Relaxed structures: Ga4BNP4

In Ga4BNP4, every Ga atom was replaced by Al or In. Each began in the structure of Ga4BNP4, and the atoms and the lattice relaxed within its symmetry.

Ga4BNP4 (R3m), relaxed in PBEsol (VASP):
{"group": "R3m", "cell": {"a": 3.588, "c": 44.415}, "sites": [["B", "3a", 0, 0, 0.9976], ["Ga", "3a", 0, 0, 0.2087], ["Ga", "3a", 0, 0, 0.3958], ["Ga", "3a", 0, 0, 0.598], ["Ga", "3a", 0, 0, 0.8021], ["N", "3a", 0, 0, 0.2526], ["P", "3a", 0, 0, 0.0417], ["P", "3a", 0, 0, 0.448], ["P", "3a", 0, 0, 0.6511], ["P", "3a", 0, 0, 0.8543]]}

Al4BNP4 (R3m), relaxed in PBEsol (VASP):
{"group": "R3m", "cell": {"a": 3.568, "c": 44.754}, "sites": [["Al", "3a", 0, 0, 0.2105], ["Al", "3a", 0, 0, 0.3957], ["Al", "3a", 0, 0, 0.5973], ["Al", "3a", 0, 0, 0.8029], ["B", "3a", 0, 0, 0.9967], ["N", "3a", 0, 0, 0.2529], ["P", "3a", 0, 0, 0.0407], ["P", "3a", 0, 0, 0.448], ["P", "3a", 0, 0, 0.6501], ["P", "3a", 0, 0, 0.8552]]}

In4BNP4 (R3m), relaxed in PBEsol (VASP):
{"group": "R3m", "cell": {"a": 3.836, "c": 48.091}, "sites": [["B", "3a", 0, 0, 0.0015], ["In", "3a", 0, 0, 0.1982], ["In", "3a", 0, 0, 0.4], ["In", "3a", 0, 0, 0.6057], ["In", "3a", 0, 0, 0.7906], ["N", "3a", 0, 0, 0.7458], ["P", "3a", 0, 0, 0.1463], ["P", "3a", 0, 0, 0.3468], ["P", "3a", 0, 0, 0.5539], ["P", "3a", 0, 0, 0.9612]]}

In4BNP4 (R3m), held on the lattice of Ga4BNP4, relaxed in r2SCAN (VASP):
{"group": "R3m", "cell": {"a": 3.603, "c": 44.462}, "sites": [["B", "3a", 0, 0, 0.9961], ["In", "3a", 0, 0, 0.2104], ["In", "3a", 0, 0, 0.3941], ["In", "3a", 0, 0, 0.6001], ["In", "3a", 0, 0, 0.8022], ["N", "3a", 0, 0, 0.2564], ["P", "3a", 0, 0, 0.0377], ["P", "3a", 0, 0, 0.4458], ["P", "3a", 0, 0, 0.6532], ["P", "3a", 0, 0, 0.854]]}

In4BNP4 (R3m), held on the lattice of Ga4BNP4, relaxed in PBEsol (VASP):
{"group": "R3m", "cell": {"a": 3.588, "c": 44.419}, "sites": [["B", "3a", 0, 0, 0.0046], ["In", "3a", 0, 0, 0.1976], ["In", "3a", 0, 0, 0.3996], ["In", "3a", 0, 0, 0.6061], ["In", "3a", 0, 0, 0.7891], ["N", "3a", 0, 0, 0.7432], ["P", "3a", 0, 0, 0.146], ["P", "3a", 0, 0, 0.3464], ["P", "3a", 0, 0, 0.5545], ["P", "3a", 0, 0, 0.9629]]}
